Relaxed structures: LaYTl2S4

In LaYTl2S4, one S atom in 16 (next to 2 La, 3 Tl and 1 Y) was replaced by Cl, As or Se. All runs used one cell of 32 atoms, in which the atoms and the lattice relaxed.

LaYTl2S4 (P2/m), relaxed in PBEsol:
{"group": "P2/m", "cell": {"a": 7.093, "b": 4.09, "c": 7.691, "beta": 107.82}, "sites": [["La", "1f", 0, 0.5, 0.5], ["S", "2m", 0.2478, 0, 0.7069], ["S", "2n", 0.2767, 0.5, 0.2971], ["Tl", "1a", 0, 0, 0], ["Tl", "1e", 0.5, 0.5, 0], ["Y", "1g", 0.5, 0, 0.5]]}

LaYTl2S4 (P2/m), relaxed in r2SCAN+rVV10:
{"group": "P2/m", "cell": {"a": 7.15, "b": 4.121, "c": 7.783, "beta": 107.75}, "sites": [["La", "1f", 0, 0.5, 0.5], ["S", "2m", 0.2477, 0, 0.7063], ["S", "2n", 0.2771, 0.5, 0.298], ["Tl", "1a", 0, 0, 0], ["Tl", "1e", 0.5, 0.5, 0], ["Y", "1g", 0.5, 0, 0.5]]}

Cl substituting for S (next to 2 La, 3 Tl and 1 Y) in LaYTl2S4 (P2/m), 1 in 16, relaxed in r2SCAN:
32
Lattice="4.8043 0 7.5933 -7.1749 8.2462 -0.016 -7.1749 -8.2462 -0.016" pbc="T T T"
Tl -3.568 -2.125 0.153
Tl -7.213 0 0.16
Tl -3.568 2.125 0.153
S -2.494 -4.132 2.218
S -9.58 0 2.163
S -2.494 4.132 2.218
S -5.889 -6.195 2.287
S -5.874 -2.05 2.309
S -2.486 0 2.263
S -5.874 2.05 2.309
S -5.889 6.195 2.287
Y -11.846 0 3.641
La -1.224 -2.119 3.716
La -1.224 2.119 3.716
Y -4.787 -4.145 3.802
La -8.347 -2.065 3.793
Y -4.769 0 3.838
La -8.347 2.065 3.793
Y -4.787 4.145 3.802
S -3.677 -6.225 5.247
S -3.677 6.225 5.247
S -7.096 -4.158 5.328
S -3.633 -2.085 5.291
Cl 0.159 0 5.277
S -3.633 2.085 5.291
S -7.096 4.158 5.328
S -7.086 0 5.351
Tl -2.378 -4.156 7.508
Tl -5.971 -2.063 7.514
Tl -5.971 2.063 7.514
Tl -2.378 4.156 7.508
Tl 4.772 0 7.551

Cl substituting for S (next to 2 La, 3 Tl and 1 Y) in LaYTl2S4 (P2/m), 1 in 16, relaxed in PBEsol:
32
Lattice="4.7432 0 7.421 -7.0724 8.1181 -0.0228 -7.0724 -8.1181 -0.0228" pbc="T T T"
Tl -3.515 -2.103 0.133
Tl -7.126 0 0.147
Tl -3.515 2.103 0.133
S -2.452 -4.069 2.131
S -9.451 0 2.068
S -2.452 4.069 2.131
S -5.805 -6.099 2.186
S -5.797 -2.023 2.204
S -2.446 0 2.159
S -5.797 2.023 2.204
S -5.805 6.099 2.186
La -1.198 -2.076 3.638
Y -11.681 0 3.557
La -1.198 2.076 3.638
Y -4.714 -4.08 3.705
La -8.226 -2.034 3.698
Y -4.698 0 3.726
La -8.226 2.034 3.698
Y -4.714 4.08 3.705
S -3.615 -6.124 5.168
S -6.983 -4.098 5.233
S -3.58 -2.046 5.19
S -6.971 0 5.249
Cl 0.168 0 5.195
S -3.58 2.046 5.19
S -6.983 4.098 5.233
S -3.615 6.124 5.168
Tl -2.332 -4.054 7.347
Tl -5.881 -2.033 7.34
Tl -9.425 0 7.336
Tl -5.881 2.033 7.34
Tl -2.332 4.054 7.347

Cl substituting for S (next to 2 La, 3 Tl and 1 Y) in LaYTl2S4 (P2/m), 1 in 16, relaxed in r2SCAN+rVV10:
32
Lattice="4.7691 0 7.5082 -7.13 8.1906 -0.011 -7.13 -8.1906 -0.011" pbc="T T T"
Tl -3.557 -2.111 0.131
Tl -7.183 0 0.132
Tl -3.557 2.111 0.131
S -9.528 0 2.122
S -5.857 -6.154 2.24
S -2.479 -4.102 2.172
S -2.47 0 2.208
S -2.479 4.102 2.172
S -5.857 6.154 2.24
S -5.846 -2.043 2.259
S -5.846 2.043 2.259
Y -11.777 0 3.618
La -1.216 -2.099 3.686
La -1.216 2.099 3.686
Y -4.759 -4.116 3.764
La -8.299 -2.052 3.758
Y -4.744 0 3.787
La -8.299 2.052 3.758
Y -4.759 4.116 3.764
S -3.65 -6.182 5.229
S -3.65 6.182 5.229
S -7.044 -4.134 5.303
S -3.614 -2.064 5.257
S -7.035 0 5.318
Cl 0.167 0 5.251
S -3.614 2.064 5.257
S -7.044 4.134 5.303
Tl -2.367 -4.092 7.449
Tl -5.944 -2.05 7.445
Tl -9.515 0 7.445
Tl -5.944 2.05 7.445
Tl -2.367 4.092 7.449

As substituting for S (next to 2 La, 3 Tl and 1 Y) in LaYTl2S4 (P2/m), 1 in 16, spin-polarized, relaxed in r2SCAN:
32
Lattice="4.8132 0 7.4312 -7.22 8.3161 0.0048 -7.22 -8.3161 0.0048" pbc="T T T"
Tl -10.825 -2.064 0.012
Tl 0.001 0 0.039
Tl -10.825 2.064 0.012
S -2.505 -4.188 2.203
S -5.924 -2.095 2.231
S -9.728 0 2.247
S -2.474 0 2.208
S -5.924 2.095 2.231
S -2.505 4.188 2.203
S -5.947 -6.264 2.259
S -5.947 6.264 2.259
Y -4.82 -4.169 3.721
La -8.402 -2.069 3.724
La -1.239 -2.119 3.693
Y -11.989 0 3.742
Y -4.81 0 3.691
La -8.402 2.069 3.724
La -1.239 2.119 3.693
Y -4.82 4.169 3.721
S -3.666 -6.221 5.224
S -3.704 -2.087 5.2
S -7.106 0 5.236
S -3.704 2.087 5.2
S -3.666 6.221 5.224
S -7.126 -4.156 5.253
S -7.126 4.156 5.253
As 0.044 0 5.457
Tl 1.197 -2.067 7.33
Tl -2.434 0 7.306
Tl 1.197 2.067 7.33
Tl -2.4 -4.136 7.43
Tl -2.4 4.136 7.43

As substituting for S (next to 2 La, 3 Tl and 1 Y) in LaYTl2S4 (P2/m), 1 in 16, spin-polarized, relaxed in PBEsol:
32
Lattice="4.756 0 7.2829 -7.1168 8.1954 -0.0066 -7.1168 -8.1954 -0.0066" pbc="T T T"
Tl -7.11 -4.08 -0.007
Tl -10.671 -2.04 0
Tl -0.001 0 0.025
Tl -10.671 2.04 0
Tl -7.11 4.08 -0.007
S -2.466 -4.126 2.131
S -2.446 0 2.12
S -2.466 4.126 2.131
S -5.85 -6.165 2.171
S -5.831 -2.064 2.153
S -9.586 0 2.155
S -5.831 2.064 2.153
S -5.85 6.165 2.171
Y -4.743 -4.107 3.639
La -1.208 -2.077 3.613
La -8.279 -2.041 3.631
Y -11.829 0 3.645
Y -4.733 0 3.613
La -8.279 2.041 3.631
La -1.208 2.077 3.613
Y -4.743 4.107 3.639
S -3.611 -6.135 5.132
S -3.642 -2.053 5.114
S -7.004 0 5.137
S -3.642 2.053 5.114
S -3.611 6.135 5.132
S -7.02 -4.097 5.153
S -7.02 4.097 5.153
As 0.048 0 5.347
Tl 1.189 -2.032 7.187
Tl -2.365 0 7.158
Tl 1.189 2.032 7.187

As substituting for S (next to 2 La, 3 Tl and 1 Y) in LaYTl2S4 (P2/m), 1 in 16, spin-polarized, relaxed in r2SCAN+rVV10:
32
Lattice="4.7856 0 7.3747 -7.177 8.2626 0.0037 -7.177 -8.2626 0.0037" pbc="T T T"
Tl -10.761 -2.05 0.01
Tl 0.004 0 0.026
Tl -10.761 2.05 0.01
S -5.91 -6.221 2.221
S -2.49 -4.157 2.166
S -5.887 -2.08 2.194
S -9.671 0 2.211
S -2.463 0 2.169
S -5.887 2.08 2.194
S -2.49 4.157 2.166
S -5.91 6.221 2.221
Y -4.79 -4.141 3.692
La -8.353 -2.058 3.691
La -1.227 -2.1 3.666
Y -11.922 0 3.711
Y -4.78 0 3.664
La -8.353 2.058 3.691
La -1.227 2.1 3.666
Y -4.79 4.141 3.692
S -3.643 -6.181 5.195
S -7.082 -4.129 5.226
S -3.681 -2.073 5.172
S -7.066 0 5.207
S -3.681 2.073 5.172
S -7.082 4.129 5.226
S -3.643 6.181 5.195
As 0.046 0 5.431
Tl 1.192 -2.053 7.292
Tl -2.424 0 7.271
Tl 1.192 2.053 7.292
Tl -2.383 -4.112 7.373
Tl -2.383 4.112 7.373

Se substituting for S (next to 2 La, 3 Tl and 1 Y) in LaYTl2S4 (P2/m), 1 in 16, relaxed in r2SCAN:
32
Lattice="4.8164 0 7.489 -7.2078 8.3091 -0.0063 -7.2078 -8.3091 -0.0063" pbc="T T T"
Tl -3.577 -2.134 0.018
Tl -7.252 0 -0.005
Tl -3.577 2.134 0.018
S -5.927 -6.243 2.247
S -2.49 -4.189 2.223
S -5.916 -2.081 2.238
S -9.698 0 2.215
S -2.483 0 2.205
S -5.916 2.081 2.238
S -2.49 4.189 2.223
S -5.927 6.243 2.247
Y -4.804 -4.166 3.737
La -8.393 -2.069 3.738
La -1.217 -2.105 3.71
Y -11.976 0 3.72
Y -4.796 0 3.724
La -8.393 2.069 3.738
La -1.217 2.105 3.71
Y -4.804 4.166 3.737
S -3.666 -6.233 5.23
S -3.681 -2.087 5.22
S -3.681 2.087 5.22
S -3.666 6.233 5.23
S -7.12 -4.155 5.254
S -7.097 0 5.263
S -7.12 4.155 5.254
Se 0.071 0 5.414
Tl -2.383 -4.138 7.455
Tl -5.998 -2.073 7.473
Tl 4.806 0 7.488
Tl -5.998 2.073 7.473
Tl -2.383 4.138 7.455

Se substituting for S (next to 2 La, 3 Tl and 1 Y) in LaYTl2S4 (P2/m), 1 in 16, relaxed in PBEsol:
32
Lattice="4.7497 0 7.3461 -7.1072 8.1944 -0.0067 -7.1072 -8.1944 -0.0067" pbc="T T T"
Tl -3.528 -2.108 0.019
Tl -7.155 0 -0.001
Tl -3.528 2.108 0.019
S -2.449 0 2.14
S -5.843 -6.156 2.18
S -2.455 -4.135 2.162
S -5.834 -2.053 2.176
S -9.56 0 2.152
S -5.834 2.053 2.176
S -2.455 4.135 2.162
S -5.843 6.156 2.18
La -1.2 -2.076 3.633
Y -11.811 0 3.646
La -1.2 2.076 3.633
Y -4.737 -4.109 3.666
La -8.275 -2.04 3.67
Y -4.728 0 3.653
La -8.275 2.04 3.67
Y -4.737 4.109 3.666
S -3.627 -2.057 5.14
S -3.627 2.057 5.14
S -3.616 -6.149 5.151
S -7.021 -4.1 5.173
S -6.996 0 5.184
S -7.021 4.1 5.173
S -3.616 6.149 5.151
Se 0.07 0 5.327
Tl -2.349 -4.08 7.314
Tl -5.912 -2.044 7.331
Tl 4.74 0 7.342
Tl -5.912 2.044 7.331
Tl -2.349 4.08 7.314

Se substituting for S (next to 2 La, 3 Tl and 1 Y) in LaYTl2S4 (P2/m), 1 in 16, relaxed in r2SCAN+rVV10:
32
Lattice="4.7883 0 7.4374 -7.1647 8.2571 -0.007 -7.1647 -8.2571 -0.007" pbc="T T T"
Tl -3.553 -2.125 0.018
Tl -7.217 0 -0.002
Tl -3.553 2.125 0.018
S -5.891 -6.203 2.214
S -2.474 -4.164 2.193
S -5.881 -2.068 2.207
S -9.641 0 2.184
S -2.468 0 2.171
S -5.881 2.068 2.207
S -2.474 4.164 2.193
S -5.891 6.203 2.214
Y -4.775 -4.139 3.71
La -8.342 -2.055 3.713
La -1.209 -2.091 3.682
Y -11.907 0 3.694
Y -4.766 0 3.697
La -8.342 2.055 3.713
La -1.209 2.091 3.682
Y -4.775 4.139 3.71
S -3.645 -6.194 5.208
S -7.076 -4.13 5.232
S -3.658 -2.073 5.197
S -7.052 0 5.242
S -3.658 2.073 5.197
S -7.076 4.13 5.232
S -3.645 6.194 5.208
Se 0.071 0 5.389
Tl -2.369 -4.112 7.405
Tl -5.96 -2.06 7.422
Tl 4.779 0 7.434
Tl -5.96 2.06 7.422
Tl -2.369 4.112 7.405
